Relaxed structures: AlNbO4

In AlNbO4, every Al atom was replaced by Ga or In. Each began in the structure of AlNbO4, and the atoms and the lattice relaxed within its symmetry.

AlNbO4 (F-43m), relaxed in mBEEF (VASP):
{"group": "F-43m", "cell": {"a": 8.23}, "sites": [["Al", "4a", 0, 0, 0], ["Nb", "4c", 0.25, 0.25, 0.25], ["O", "16e", 0.1221, 0.1221, 0.1221]]}

GaNbO4 (F-43m), relaxed in mBEEF (VASP):
{"group": "F-43m", "cell": {"a": 8.395}, "sites": [["Ga", "4a", 0, 0, 0], ["Nb", "4c", 0.25, 0.25, 0.25], ["O", "16e", 0.1248, 0.1248, 0.1248]]}

InNbO4 (F-43m), relaxed in mBEEF (VASP):
{"group": "F-43m", "cell": {"a": 8.878}, "sites": [["In", "4a", 0, 0, 0], ["Nb", "4c", 0.25, 0.25, 0.25], ["O", "16e", 0.1315, 0.1315, 0.1315]]}

GaNbO4 (F-43m), held on the lattice of AlNbO4, relaxed in mBEEF (VASP):
{"group": "F-43m", "cell": {"a": 8.229}, "sites": [["Ga", "4a", 0, 0, 0], ["Nb", "4c", 0.25, 0.25, 0.25], ["O", "16e", 0.1241, 0.1241, 0.1241]]}
